In2As2STe5 (R3m)

In2As2STe5 was built from Bi2Sb2STe5 (R3m; itself made from Bi2Te3 by substitution) by replacing Sb by As, then replacing Bi by In.

Method
r2SCAN+rVV10: meta-GGA DFT (our DFT code), gave the structure
HSE06: hybrid DFT (our DFT code), at the r2SCAN+rVV10 geometry
rVV10: plane-wave DFT (our DFT code), relaxed for itself

Computing times, on virtual CPUs of a shared AMD EPYC server
Method | k-points | One run
r2SCAN+rVV10 (our DFT code) | 8×8×8 | 2.9 min on 2 CPUs
rVV10 (our DFT code) | 8×8×8 | 3.3 min on 1 CPU
r2SCAN (our DFT code) | 8×8×8 | 2.7 min on 1 CPU
HSE06 (our DFT code) | 5×5×5 | 56 s on 8 CPUs
B3PW91 (VASP) | 5×5×5 | not given
One run is the wall time to compute the 10-atom cell from scratch, at fixed geometry with those k-points, plus any analysis of its bands, orbitals and charges, which differs between methods.

Spin-orbit coupling is left out of the properties listed below, though the crystal holds Te. The formation energy's elemental references include the S8 molecule.

Structure
{"space_group": "R3m (No. 160, hexagonal axes)", "abc_angstrom": [4.087, 4.087, 58.396], "angles": [90, 90, 120], "sites": [["S", "3a", 0, 0, 0.1104], ["As", "3a", 0, 0, 0.7018], ["As", "3a", 0, 0, 0.1957], ["Te", "3a", 0, 0, 0.609], ["Te", "3a", 0, 0, 0.003], ["Te", "3a", 0, 0, 0.8886], ["Te", "3a", 0, 0, 0.4971], ["Te", "3a", 0, 0, 0.3948], ["In", "3a", 0, 0, 0.7967], ["In", "3a", 0, 0, 0.3029]]}

Properties
Property | Method and value
Band gap (eV) | r2SCAN+rVV10 gives 0.25, HSE06 gives 0.48, rVV10 gives 0.00
Formation energy (eV/atom) | r2SCAN+rVV10 gives −0.229, rVV10 gives −0.159
Volume per atom (Å³) | r2SCAN+rVV10 gives 28.15, rVV10 gives 29.28
Highest TO phonon at Γ (cm⁻¹) | r2SCAN+rVV10 gives 238, rVV10 gives 208

The hybrid B3PW91 in the program VASP disagrees on the band gap, giving 0.86 eV.

Stability
At 0 K, r2SCAN+rVV10 finds no imaginary vibration at the zone centre.